Relaxed structures: PbO2

Biaxial strain was applied to PbO2 in the (010) plane. Positive strain is tensile. The atoms and the rest of the lattice relaxed, so that the only stress is the imposed one.

PbO2 (Pnma), -1.5% biaxial strain in the (010) plane, relaxed in r2SCAN (VASP):
{"group": "Pnma", "cell": {"a": 7.979, "b": 3.565, "c": 5.558}, "sites": [["O", "4c", 0.1111, 0.75, 0.9012], ["O", "4c", 0.1339, 0.75, 0.3901], ["Pb", "4c", 0.1622, 0.25, 0.1593]]}

PbO2 (Pnma), -1.5% biaxial strain in the (010) plane, relaxed in PBEsol (VASP):
{"group": "Pnma", "cell": {"a": 8.0, "b": 3.549, "c": 5.56}, "sites": [["O", "4c", 0.1115, 0.75, 0.9015], ["O", "4c", 0.132, 0.75, 0.3912], ["Pb", "4c", 0.1627, 0.25, 0.1584]]}

PbO2 (Pnma), -0.75% biaxial strain in the (010) plane, relaxed in r2SCAN (VASP):
{"group": "Pnma", "cell": {"a": 8.04, "b": 3.543, "c": 5.6}, "sites": [["O", "4c", 0.1106, 0.75, 0.8986], ["O", "4c", 0.1347, 0.75, 0.3866], ["Pb", "4c", 0.1631, 0.25, 0.1552]]}

PbO2 (Pnma), -0.75% biaxial strain in the (010) plane, relaxed in PBEsol (VASP):
{"group": "Pnma", "cell": {"a": 8.061, "b": 3.528, "c": 5.602}, "sites": [["O", "4c", 0.111, 0.75, 0.8986], ["O", "4c", 0.1329, 0.75, 0.3874], ["Pb", "4c", 0.1636, 0.25, 0.1541]]}

PbO2 (Pnma), +0.75% biaxial strain in the (010) plane, relaxed in r2SCAN (VASP):
{"group": "Pnma", "cell": {"a": 8.162, "b": 3.501, "c": 5.685}, "sites": [["O", "4c", 0.1099, 0.75, 0.8948], ["O", "4c", 0.1364, 0.75, 0.3803], ["Pb", "4c", 0.1643, 0.25, 0.148]]}

PbO2 (Pnma), +0.75% biaxial strain in the (010) plane, relaxed in PBEsol (VASP):
{"group": "Pnma", "cell": {"a": 8.182, "b": 3.489, "c": 5.687}, "sites": [["O", "4c", 0.1102, 0.75, 0.8943], ["O", "4c", 0.135, 0.75, 0.3806], ["Pb", "4c", 0.1649, 0.25, 0.1466]]}

PbO2 (Pnma), +1.5% biaxial strain in the (010) plane, relaxed in r2SCAN (VASP):
{"group": "Pnma", "cell": {"a": 8.222, "b": 3.483, "c": 5.727}, "sites": [["O", "4c", 0.1096, 0.75, 0.8934], ["O", "4c", 0.1374, 0.75, 0.3774], ["Pb", "4c", 0.1647, 0.25, 0.1447]]}

PbO2 (Pnma), +1.5% biaxial strain in the (010) plane, relaxed in PBEsol (VASP):
{"group": "Pnma", "cell": {"a": 8.243, "b": 3.472, "c": 5.729}, "sites": [["O", "4c", 0.1098, 0.75, 0.8927], ["O", "4c", 0.1361, 0.75, 0.3775], ["Pb", "4c", 0.1653, 0.25, 0.1433]]}

PbO2 (Pnma), +1.5% biaxial strain in the (010) plane, other dimensions held, relaxed in r2SCAN (VASP):
{"group": "Pnma", "cell": {"a": 8.222, "b": 3.521, "c": 5.727}, "sites": [["O", "4c", 0.109, 0.75, 0.8929], ["O", "4c", 0.1393, 0.75, 0.3751], ["Pb", "4c", 0.1646, 0.25, 0.1437]]}

PbO2 (Pnma), +1.5% biaxial strain in the (010) plane, other dimensions held, relaxed in PBEsol (VASP):
{"group": "Pnma", "cell": {"a": 8.243, "b": 3.508, "c": 5.729}, "sites": [["O", "4c", 0.1094, 0.75, 0.8925], ["O", "4c", 0.1378, 0.75, 0.3755], ["Pb", "4c", 0.1652, 0.25, 0.1425]]}
